Relaxed structures: TlCl

In TlCl, every Cl atom was replaced by Br or I. Each began in the structure of TlCl, and the atoms and the lattice relaxed within its symmetry.

TlCl (Fm-3m), relaxed in PBE (GPAW):
{"group": "Fm-3m", "cell": {"a": 6.511}, "sites": [["Cl", "4b", 0, 0, 0.5], ["Tl", "4a", 0, 0, 0]]}

TlBr (Fm-3m), relaxed in PBE (GPAW):
{"group": "Fm-3m", "cell": {"a": 6.761}, "sites": [["Br", "4b", 0, 0, 0.5], ["Tl", "4a", 0, 0, 0]]}

TlI (Fm-3m), relaxed in PBE (GPAW):
{"group": "Fm-3m", "cell": {"a": 7.112}, "sites": [["I", "4b", 0, 0, 0.5], ["Tl", "4a", 0, 0, 0]]}

TlBr (Fm-3m), held on the lattice of TlCl, relaxed in PBE (GPAW):
{"group": "Fm-3m", "cell": {"a": 6.511}, "sites": [["Br", "4b", 0, 0, 0.5], ["Tl", "4a", 0, 0, 0]]}
